Relaxed structures: Ca2PdPtAu2Al4

In Ca2PdPtAu2Al4, every Ca atom was replaced by Sr or La. Each began in the structure of Ca2PdPtAu2Al4, and the atoms and the lattice relaxed within its symmetry.

Ca2PdPtAu2Al4 (Amm2), relaxed in r2SCAN:
{"group": "Amm2", "cell": {"a": 5.858, "b": 5.869, "c": 11.384}, "sites": [["Al", "8f", 0.25, 0.2476, 0.2561], ["Au", "2a", 0, 0, 0.6206], ["Au", "2b", 0.5, 0, 0.1169], ["Ca", "2a", 0, 0, 0.0017], ["Ca", "2b", 0.5, 0, 0.5023], ["Pd", "2a", 0, 0, 0.3789], ["Pt", "2b", 0.5, 0, 0.8738]]}

Sr2PdPtAu2Al4 (Amm2), relaxed in PBEsol:
{"group": "Amm2", "cell": {"a": 5.997, "b": 6.007, "c": 11.304}, "sites": [["Al", "8f", 0.2506, 0.2471, 0.2561], ["Au", "2a", 0, 0, 0.6245], ["Au", "2b", 0.5, 0, 0.1193], ["Pd", "2a", 0, 0, 0.3756], ["Pt", "2b", 0.5, 0, 0.8703], ["Sr", "2a", 0, 0, 0.0013], ["Sr", "2b", 0.5, 0, 0.5032]]}

Sr2PdPtAu2Al4 (Amm2), relaxed in HSE06:
{"group": "Amm2", "cell": {"a": 6.047, "b": 6.056, "c": 11.444}, "sites": [["Al", "8f", 0.2512, 0.2464, 0.2566], ["Au", "2a", 0, 0, 0.6273], ["Au", "2b", 0.5, 0, 0.12], ["Pd", "2a", 0, 0, 0.3734], ["Pt", "2b", 0.5, 0, 0.8666], ["Sr", "2a", 0, 0, 0.0015], ["Sr", "2b", 0.5, 0, 0.5034]]}

La2PdPtAu2Al4 (Amm2), relaxed in PBEsol:
{"group": "Amm2", "cell": {"a": 6.005, "b": 6.035, "c": 11.026}, "sites": [["Al", "8f", 0.2505, 0.248, 0.7553], ["Au", "2a", 0, 0, 0.6203], ["Au", "2b", 0.5, 0, 0.1228], ["La", "2a", 0, 0, 0.0032], ["La", "2b", 0.5, 0, 0.5009], ["Pd", "2a", 0, 0, 0.3741], ["Pt", "2b", 0.5, 0, 0.8763]]}

La2PdPtAu2Al4 (Amm2), relaxed in HSE06:
{"group": "Amm2", "cell": {"a": 6.047, "b": 6.106, "c": 11.072}, "sites": [["Al", "8f", 0.2513, 0.2416, 0.7557], ["Au", "2a", 0, 0, 0.6181], ["Au", "2b", 0.5, 0, 0.1272], ["La", "2a", 0, 0, 0.0071], ["La", "2b", 0.5, 0, 0.4981], ["Pd", "2a", 0, 0, 0.3675], ["Pt", "2b", 0.5, 0, 0.8775]]}

Sr2PdPtAu2Al4 (Amm2), held on the lattice of Ca2PdPtAu2Al4, relaxed in r2SCAN:
{"group": "Amm2", "cell": {"a": 5.858, "b": 5.869, "c": 11.385}, "sites": [["Al", "8f", 0.25, 0.2463, 0.2558], ["Au", "2a", 0, 0, 0.6237], ["Au", "2b", 0.5, 0, 0.1183], ["Pd", "2a", 0, 0, 0.3782], ["Pt", "2b", 0.5, 0, 0.8715], ["Sr", "2a", 0, 0, 0.0007], ["Sr", "2b", 0.5, 0, 0.5032]]}

Sr2PdPtAu2Al4 (Amm2), held on the lattice of Ca2PdPtAu2Al4, relaxed in PBEsol:
{"group": "Amm2", "cell": {"a": 5.818, "b": 5.826, "c": 11.372}, "sites": [["Al", "8f", 0.2499, 0.2468, 0.2558], ["Au", "2a", 0, 0, 0.6218], ["Au", "2b", 0.5, 0, 0.1174], ["Pd", "2a", 0, 0, 0.3794], ["Pt", "2b", 0.5, 0, 0.8739], ["Sr", "2a", 0, 0, 0.0004], ["Sr", "2b", 0.5, 0, 0.5027]]}

Sr2PdPtAu2Al4 (Amm2), held on the lattice of Ca2PdPtAu2Al4, relaxed in HSE06:
{"group": "Amm2", "cell": {"a": 5.876, "b": 5.883, "c": 11.431}, "sites": [["Al", "8f", 0.2503, 0.2454, 0.2561], ["Au", "2a", 0, 0, 0.6248], ["Au", "2b", 0.5, 0, 0.1175], ["Pd", "2a", 0, 0, 0.3781], ["Pt", "2b", 0.5, 0, 0.87], ["Sr", "2a", 0, 0, 0.0005], ["Sr", "2b", 0.5, 0, 0.5033]]}
